Relaxed structures: BP

Hydrostatic pressure was applied to BP. The atoms and the lattice relaxed at each pressure.

BP (F-43m), relaxed in PBE+D3 (SIESTA):
{"group": "F-43m", "cell": {"a": 4.556}, "sites": [["B", "4a", 0, 0, 0], ["P", "4c", 0.25, 0.25, 0.25]]}

BP (F-43m), at 5 GPa, relaxed in PBEsol (VASP):
{"group": "F-43m", "cell": {"a": 4.479}, "sites": [["B", "4a", 0, 0, 0], ["P", "4c", 0.25, 0.25, 0.25]]}

BP (F-43m), at 5 GPa, relaxed in PBE (Quantum ESPRESSO):
{"group": "F-43m", "cell": {"a": 4.502}, "sites": [["B", "4a", 0, 0, 0], ["P", "4c", 0.25, 0.25, 0.25]]}

BP (F-43m), at 5 GPa, relaxed in PBE+D3 (SIESTA):
{"group": "F-43m", "cell": {"a": 4.511}, "sites": [["B", "4a", 0, 0, 0], ["P", "4c", 0.25, 0.25, 0.25]]}

BP (F-43m), at 10 GPa, relaxed in PBEsol (VASP):
{"group": "F-43m", "cell": {"a": 4.441}, "sites": [["B", "4a", 0, 0, 0], ["P", "4c", 0.25, 0.25, 0.25]]}

BP (F-43m), at 10 GPa, relaxed in PBE (Quantum ESPRESSO):
{"group": "F-43m", "cell": {"a": 4.463}, "sites": [["B", "4a", 0, 0, 0], ["P", "4c", 0.25, 0.25, 0.25]]}

BP (F-43m), at 10 GPa, relaxed in PBE+D3 (SIESTA):
{"group": "F-43m", "cell": {"a": 4.472}, "sites": [["B", "4a", 0, 0, 0], ["P", "4c", 0.25, 0.25, 0.25]]}

BP (F-43m), at 20 GPa, relaxed in PBEsol (VASP):
{"group": "F-43m", "cell": {"a": 4.375}, "sites": [["B", "4a", 0, 0, 0], ["P", "4c", 0.25, 0.25, 0.25]]}

BP (F-43m), at 20 GPa, relaxed in PBE (Quantum ESPRESSO):
{"group": "F-43m", "cell": {"a": 4.394}, "sites": [["B", "4a", 0, 0, 0], ["P", "4c", 0.25, 0.25, 0.25]]}

BP (F-43m), at 20 GPa, relaxed in PBE+D3 (SIESTA):
{"group": "F-43m", "cell": {"a": 4.404}, "sites": [["B", "4a", 0, 0, 0], ["P", "4c", 0.25, 0.25, 0.25]]}
